Relaxed structures: Ta2NbNi3Al6

One point defect at a time was put into Ta2NbNi3Al6: Nb-on-Al antisite (site 1 of 6); Al vacancy (site 4 of 6). The perfect cell has 36 atoms. Its lattice was held, and the atoms relaxed.

Ta2NbNi3Al6 (Cm), relaxed in r2SCAN (our DFT code):
{"group": "Cm", "cell": {"a": 10.167, "b": 2.872, "c": 12.688, "beta": 109.26}, "sites": [["Al", "2a", 0.1346, 0.5, 0.4237], ["Al", "2a", 0.1734, 0.5, 0.9136], ["Al", "2a", 0.1827, 0.5, 0.1614], ["Al", "2a", 0.3589, 0, 0.5941], ["Al", "2a", 0.3614, 0, 0.8214], ["Al", "2a", 0.4778, 0.5, 0.2285], ["Nb", "2a", 0.4926, 0.5, 0.0031], ["Ni", "2a", 0.0127, 0, 0.7538], ["Ni", "2a", 0.3158, 0, 0.0779], ["Ni", "2a", 0.4967, 0.5, 0.5108], ["Ta", "2a", 0.1694, 0.5, 0.6668], ["Ta", "2a", 0.324, 0, 0.3448]]}

Ta2NbNi3Al6 (Cm), relaxed in PBEsol (our DFT code):
{"group": "Cm", "cell": {"a": 10.196, "b": 2.852, "c": 12.631, "beta": 108.81}, "sites": [["Al", "2a", 0.1346, 0.5, 0.422], ["Al", "2a", 0.1728, 0.5, 0.913], ["Al", "2a", 0.1812, 0.5, 0.1633], ["Al", "2a", 0.361, 0, 0.5945], ["Al", "2a", 0.3622, 0, 0.8219], ["Al", "2a", 0.4731, 0.5, 0.226], ["Nb", "2a", 0.4919, 0.5, 0.004], ["Ni", "2a", 0.0142, 0, 0.7543], ["Ni", "2a", 0.3118, 0, 0.0754], ["Ni", "2a", 0.4995, 0.5, 0.5117], ["Ta", "2a", 0.171, 0.5, 0.6672], ["Ta", "2a", 0.3267, 0, 0.3468]]}

Ta2NbNi3Al6 (Cm), relaxed in optPBE-vdW (VASP):
{"group": "Cm", "cell": {"a": 10.498, "b": 2.824, "c": 12.777, "beta": 106.9}, "sites": [["Al", "2a", 0.1354, 0.5, 0.4135], ["Al", "2a", 0.1718, 0.5, 0.9093], ["Al", "2a", 0.1734, 0.5, 0.1741], ["Al", "2a", 0.3641, 0, 0.8244], ["Al", "2a", 0.3733, 0, 0.5982], ["Al", "2a", 0.4526, 0.5, 0.2142], ["Nb", "2a", 0.4914, 0.5, 0.0078], ["Ni", "2a", 0.0103, 0, 0.5118], ["Ni", "2a", 0.0203, 0, 0.7581], ["Ni", "2a", 0.2905, 0, 0.0685], ["Ta", "2a", 0.1795, 0.5, 0.6673], ["Ta", "2a", 0.3375, 0, 0.3529]]}

A neutral Nb-on-Al antisite (site 1 of 6) in Ta2NbNi3Al6 (Cm), 36-atom cell, relaxed in r2SCAN (our DFT code):
36
Lattice="5.0801 -4.3086 0.1839 -5.0801 -4.3086 -0.1839 4.6154 0 -11.8191" pbc="T T T"
Al 2.47 -4.309 -10.842
Al 7.488 -5.735 -10.662
Al 7.488 -2.883 -10.662
Al 5.172 -4.309 -9.672
Al 5.194 -7.185 -9.637
Al 5.194 -1.432 -9.637
Ni 3.334 -5.748 -8.923
Ni 3.334 -2.869 -8.923
Ni 8.429 -4.309 -8.73
Ta 1.34 -4.309 -7.924
Ta 6.418 -5.735 -7.773
Ta 6.418 -2.882 -7.773
Al 4.155 -7.162 -6.966
Al 4.158 -4.309 -6.981
Al 4.155 -1.455 -6.966
Ni -2.689 -4.309 -6.231
Ni 2.335 -5.711 -6.034
Ni 2.335 -2.907 -6.034
Al 0.568 -7.204 -5.073
Al 0.568 -1.413 -5.073
Al 0.557 -4.309 -4.96
Ta -1.739 -5.771 -4.227
Ta -1.739 -2.846 -4.227
Ta 3.371 -4.309 -4.048
Al -3.747 -4.309 -2.859
Al 1.35 -5.842 -2.673
Al 1.35 -2.775 -2.673
Nb -0.812 -4.309 -2.068
Al 3.965 -5.741 -1.812
Al 3.965 -2.877 -1.812
Ni -2.786 -5.685 -0.999
Ni -2.786 -2.933 -0.999
Ni 2.159 -4.309 -0.867
Nb -4.991 -4.309 -0.209
Nb 0.089 -5.809 -0.035
Nb 0.089 -2.808 -0.035

A neutral Nb-on-Al antisite (site 1 of 6) in Ta2NbNi3Al6 (Cm), 36-atom cell, relaxed in PBEsol (our DFT code):
36
Lattice="5.0938 -4.2773 0.2107 -5.0938 -4.2773 -0.2107 4.564 0 -11.7773" pbc="T T T"
Al 2.422 -4.277 -10.809
Al 7.448 -5.694 -10.6
Al 7.448 -2.86 -10.6
Al 5.151 -7.135 -9.6
Al 5.126 -4.277 -9.642
Al 5.151 -1.42 -9.6
Ni 3.282 -5.709 -8.9
Ni 3.282 -2.846 -8.9
Ni 8.388 -4.277 -8.683
Ta 1.287 -4.277 -7.907
Ta 6.377 -5.692 -7.731
Ta 6.377 -2.863 -7.731
Al 4.111 -4.277 -6.957
Al 4.107 -7.111 -6.94
Al 4.107 -1.444 -6.94
Ni -2.753 -4.277 -6.245
Ni 2.292 -5.671 -6.02
Ni 2.292 -2.883 -6.02
Al 0.542 -7.151 -5.037
Al 0.542 -1.404 -5.037
Al 0.53 -4.277 -4.934
Ta -1.775 -2.827 -4.245
Ta 3.338 -4.277 -4.049
Ta 3.319 -1.45 -4.034
Al -3.723 -4.277 -2.84
Al 1.37 -5.793 -2.636
Al 1.37 -2.761 -2.636
Nb -0.808 -4.277 -2.081
Al 3.986 -5.694 -1.812
Al 3.986 -2.861 -1.812
Ni -2.77 -5.651 -0.989
Ni -2.77 -2.904 -0.989
Ni 2.177 -4.277 -0.821
Nb -4.996 -4.277 -0.245
Nb 0.093 -5.774 -0.047
Nb 0.093 -2.781 -0.047

A neutral Nb-on-Al antisite (site 1 of 6) in Ta2NbNi3Al6 (Cm), 36-atom cell, relaxed in optPBE-vdW (VASP):
36
Lattice="5.2392 -4.2359 0.3191 -5.2392 -4.2359 -0.3191 4.451 0 -11.9767" pbc="T T T"
Al 2.281 -4.236 -11.03
Al 7.412 -5.644 -10.67
Al 7.412 -2.828 -10.67
Al 5.064 -4.236 -9.805
Al 5.117 -7.073 -9.748
Al 5.117 -1.399 -9.748
Ni 3.151 -5.658 -9.113
Ni 3.151 -2.813 -9.113
Ni 8.41 -4.236 -8.806
Ta 1.108 -4.236 -8.062
Ta 6.343 -5.631 -7.787
Ta 6.343 -2.841 -7.787
Al 4 -7.047 -7.091
Al 3.998 -4.236 -7.121
Al 4 -1.425 -7.091
Ni 2.189 -5.636 -6.131
Ni 2.189 -2.836 -6.131
Ni 7.461 -4.236 -5.816
Al 0.463 -7.082 -5.06
Al 0.463 -1.39 -5.06
Al 0.469 -4.236 -4.96
Ta 3.309 -4.236 -4.174
Ta 3.314 -7.037 -4.104
Ta 3.314 -1.434 -4.104
Al -3.747 -4.236 -2.858
Al 1.45 -5.717 -2.588
Al 1.45 -2.755 -2.588
Nb -0.836 -4.236 -2.181
Al 4.131 -5.61 -1.868
Al 4.131 -2.862 -1.868
Ni -2.782 -5.645 -1.001
Ni -2.782 -2.826 -1.001
Ni 2.289 -4.236 -0.67
Nb -5.152 -4.236 -0.381
Nb 0.084 -5.754 -0.076
Nb 0.084 -2.718 -0.076

A neutral Al vacancy (site 4 of 6) in Ta2NbNi3Al6 (Cm), 36-atom cell, relaxed in r2SCAN (our DFT code):
35
Lattice="5.0801 -4.3086 0.1839 -5.0801 -4.3086 -0.1839 4.6154 0 -11.8191" pbc="T T T"
Al 2.447 -4.309 -10.844
Al 7.502 -5.74 -10.656
Al 7.502 -2.877 -10.656
Al 5.185 -7.188 -9.64
Al 5.101 -4.309 -9.608
Al 5.185 -1.429 -9.64
Ni 3.298 -5.799 -8.882
Ni 3.298 -2.818 -8.882
Ni 8.394 -4.309 -8.757
Ta 1.399 -4.309 -7.933
Ta 6.403 -5.727 -7.74
Ta 6.403 -2.891 -7.74
Al 4.151 -7.247 -6.968
Al 4.151 -1.371 -6.968
Ni 2.511 -5.684 -6.095
Ni 2.511 -2.933 -6.095
Ni 7.341 -4.309 -5.843
Al 0.617 -7.136 -5.054
Al 0.64 -4.309 -5.092
Al 0.617 -1.482 -5.054
Ta -1.659 -5.744 -4.221
Ta -1.659 -2.873 -4.221
Ta 3.375 -4.309 -4.064
Al -3.762 -4.309 -2.879
Al 1.296 -5.747 -2.694
Al 1.296 -2.871 -2.694
Al -1.106 -4.309 -1.976
Al 3.983 -5.733 -1.814
Al 3.983 -2.884 -1.814
Ni -2.835 -5.76 -1.022
Ni -2.835 -2.857 -1.022
Ni 2.232 -4.309 -0.848
Nb -4.991 -4.309 -0.215
Nb 0.092 -5.75 -0.021
Nb 0.092 -2.867 -0.021

A neutral Al vacancy (site 4 of 6) in Ta2NbNi3Al6 (Cm), 36-atom cell, relaxed in PBEsol (our DFT code):
35
Lattice="5.0938 -4.2773 0.2107 -5.0938 -4.2773 -0.2107 4.564 0 -11.7773" pbc="T T T"
Al 2.397 -4.277 -10.808
Al 7.471 -5.702 -10.584
Al 7.471 -2.853 -10.584
Al 5.127 -7.13 -9.607
Al 5.065 -4.277 -9.576
Al 5.127 -1.425 -9.607
Ni 3.247 -5.738 -8.845
Ni 3.247 -2.817 -8.845
Ni 8.357 -4.277 -8.689
Ta 1.323 -4.277 -7.929
Ta 6.365 -5.691 -7.702
Ta 6.365 -2.864 -7.702
Al 4.104 -7.173 -6.935
Al 4.104 -1.382 -6.935
Ni 2.435 -5.637 -6.084
Ni 2.435 -2.917 -6.084
Ni 7.33 -4.277 -5.815
Al 0.595 -4.277 -5.063
Al 0.587 -7.093 -5.027
Al 0.587 -1.462 -5.027
Ta -1.707 -5.704 -4.249
Ta -1.707 -2.851 -4.249
Ta 3.346 -4.277 -4.078
Al -3.747 -4.277 -2.856
Al 1.326 -5.704 -2.655
Al 1.326 -2.85 -2.655
Al -1.093 -4.277 -2.002
Al 4.01 -5.688 -1.817
Al 4.01 -2.867 -1.817
Ni -2.813 -5.722 -1.005
Ni -2.813 -2.833 -1.005
Ni 2.269 -4.277 -0.799
Nb -4.993 -4.277 -0.254
Nb 0.105 -5.707 -0.037
Nb 0.105 -2.848 -0.037

A neutral Al vacancy (site 4 of 6) in Ta2NbNi3Al6 (Cm), 36-atom cell, relaxed in optPBE-vdW (VASP):
35
Lattice="5.2392 -4.2359 0.3191 -5.2392 -4.2359 -0.3191 4.451 0 -11.9767" pbc="T T T"
Al 2.233 -4.236 -10.995
Al 7.46 -5.651 -10.651
Al 7.46 -2.82 -10.651
Al 5.034 -7.056 -9.773
Al 5.034 -1.416 -9.773
Al 5.002 -4.236 -9.739
Ni 3.081 -5.658 -9.04
Ni 3.081 -2.814 -9.04
Ni 8.35 -4.236 -8.76
Ta 1.061 -4.236 -8.102
Ta 6.288 -5.648 -7.769
Ta 6.288 -2.824 -7.769
Al 3.943 -7.074 -7.079
Al 3.943 -1.398 -7.079
Ni 2.204 -5.601 -6.18
Ni 2.204 -2.871 -6.18
Ni 7.321 -4.236 -5.833
Al 0.455 -4.236 -5.065
Al 0.474 -7.029 -5.011
Al 0.474 -1.443 -5.011
Ta 3.314 -7.06 -4.156
Ta 3.302 -4.236 -4.217
Ta 3.314 -1.411 -4.156
Al -3.75 -4.236 -2.85
Al 1.494 -5.639 -2.549
Al 1.494 -2.833 -2.549
Al -1.017 -4.236 -2.209
Al 4.227 -5.634 -1.914
Al 4.227 -2.837 -1.914
Ni -2.709 -5.664 -1.009
Ni -2.709 -2.808 -1.009
Ni 2.526 -4.236 -0.676
Nb -5.112 -4.236 -0.411
Nb 0.149 -5.648 -0.095
Nb 0.149 -2.824 -0.095
